Monoclinic Hf3Ta3Ir10 from first principles

This crystal was built from Hf3Rh5 (Pbam) by replacing Rh by Ir, then replacing 50% of the Hf by Ta in an ordered pattern.

We optimised the atoms and lattice with plane-wave r2SCAN in our DFT code, keeping the symmetry. We then ran the hybrid HSE06 (our DFT code) on the result. For comparison we relaxed it with PBEsol (our DFT code) and the machine-learned potential SevenNet-0.

Computing times, on virtual CPUs of a shared AMD EPYC server
Method | k-points | One run
r2SCAN (our DFT code) | 5×3×7 | 2.3 min on 1 CPU
r2SCAN (VASP) | 5×3×7 | not given
PBEsol (our DFT code) | 5×3×7 | 85 s on 1 CPU
LAK (VASP) | 5×3×7 | not given
HSE06 (our DFT code) | 5×3×7 | 1.8 min on 8 CPUs
SevenNet-0 | n/a | under 1 s on 1 CPU
One run is the wall time to compute the 16-atom cell from scratch, at fixed geometry with those k-points, plus any analysis of its bands, orbitals and charges, which differs between methods.

HSE06 tends to make a metal's bands too wide and its moments too large, so a GGA is often nearer to measurement. The density of states is a broadened average over interpolated bands, and can be 20% or more from the value at the Fermi level itself.

The crystal is monoclinic (P2/m). Its primitive cell in POSCAR format:
Hf3Ta3Ir10
1.0
5.638 0.0032 0
0.0063 11.186 0
0 0 4.0455
Ir Ta Hf
10 3 3
Direct
0 0.5 0
0.5 0 0
0.0362 0.751 0
0.9638 0.249 0
0.5468 0.742 0
0.4532 0.258 0
0.2133 0.1174 0.5
0.7867 0.8826 0.5
0.731 0.3852 0.5
0.269 0.6148 0.5
0 0 0
0.1952 0.3577 0.5
0.8048 0.6423 0.5
0.5 0.5 0
0.6941 0.1401 0.5
0.3059 0.8599 0.5

Method | Formation energy (eV/atom) | Volume per atom (Å³) | Bulk modulus (GPa) | Density of states within 0.4 eV of E_F (states/eV per atom)
r2SCAN | −0.788 | 15.95 | n/a | 0.44
HSE06 | n/a | n/a | n/a | 0.34
PBEsol | −0.705 | 15.70 | n/a | 0.51
SevenNet-0 | −0.780 | 16.12 | 270 | n/a

It has no band gap in r2SCAN. It has none in HSE06 either.

At 0 K, SevenNet-0 finds a vibration that is very soft or unstable. Its r2SCAN energy of mixing from Hf3Ir5 and Ta3Ir5 in the Pbam structure is +3 meV/atom.